Crystal record: ZnY2SiN4 (I-42m)

ZnY2SiN4 was modelled from ZnIn2GeN4 (I-42m) by replacing In by Y, then replacing Ge by Si.

GPAW relaxed the cell in PBEsol, with GPAW's PBE PAW data sets, plane waves to 850 eV, Gaussian smearing of 0.02 eV. That geometry also served for G0W0@r2SCAN (VASP). A copy was also relaxed with the machine-learned potential SevenNet-0 and r2SCAN (VASP).

Computing times, on virtual CPUs of a shared Intel Xeon server
Method | k-points | One run
PBEsol (GPAW) | 7×7×7 | 8 min on 2 CPUs
r2SCAN (VASP) | 7×7×7 | not given
MS0 (VASP) | 7×7×7 | not given
r2SCANh (VASP) | 3×3×3 | not given
HSE06 (VASP) | 3×3×3 | not given
G0W0@r2SCAN (VASP) | 4×4×4 | not given
evGW0@PBEsol (VASP) | 4×4×4 | not given
RPA@r2SCAN (VASP) | n/a | not given
SevenNet-0 | n/a | under 1 s on 1 CPU
One run is the wall time to compute the 8-atom cell from scratch, at fixed geometry with those k-points, plus any analysis of its bands, orbitals and charges, which differs between methods. Semilocal runs correct the energies, forces and stresses of r2SCANh (VASP) and HSE06 (VASP) for a coarse k-mesh, and a single run's time leaves them out. The RPA's time for a cell covers about twenty starts of its program, on the primitive cell and several k-meshes, which count as one run.

The G0W0@r2SCAN gap is rough, as its basis and k-mesh aren't fully converged.

{"space_group": "I-42m (No. 121)", "abc_angstrom": [4.876, 4.876, 9.343], "angles": [90, 90, 90], "sites": [["N", "8i", 0.283, 0.283, 0.1044], ["Zn", "2a", 0, 0, 0], ["Si", "2b", 0, 0, 0.5], ["Y", "4d", 0, 0.5, 0.25]]}

Y has 4 N at 2.21 Å; Zn has 4 N at 2.18 Å; Si has 4 N at 1.79 Å.

Band gap (eV): PBEsol gives 0.69, G0W0@r2SCAN gives 1.77, r2SCAN gives 1.08
Formation energy (eV/atom): PBEsol gives −1.047, SevenNet-0 gives −1.043, r2SCAN gives −1.186
Volume per atom (Å³): PBEsol gives 13.88, SevenNet-0 gives 14.69, r2SCAN gives 14.11
Bulk modulus (GPa): PBEsol gives 133, SevenNet-0 gives 122
Harmonic-mean electron mass (m_e): r2SCAN gives 0.276
Harmonic-mean hole mass (m_e): r2SCAN gives 1.46

In PBEsol the gap is indirect; the valence edge is mainly N p; the conduction edge is mainly Zn s and N s. The self-consistent evGW0@PBEsol in the program VASP gives a band gap of 1.58 eV.

At 0 K, PBEsol finds no imaginary vibration at the zone centre. The RPA's numerical error is about 5 meV per atom in a crystal with a clear gap and 15 in one without, or at times three times that, so it doesn't resolve smaller differences. In RPA@r2SCAN (VASP), at the PBEsol geometry and so with some strain energy, this crystal's formation energy from the elements is −1.040 eV/atom.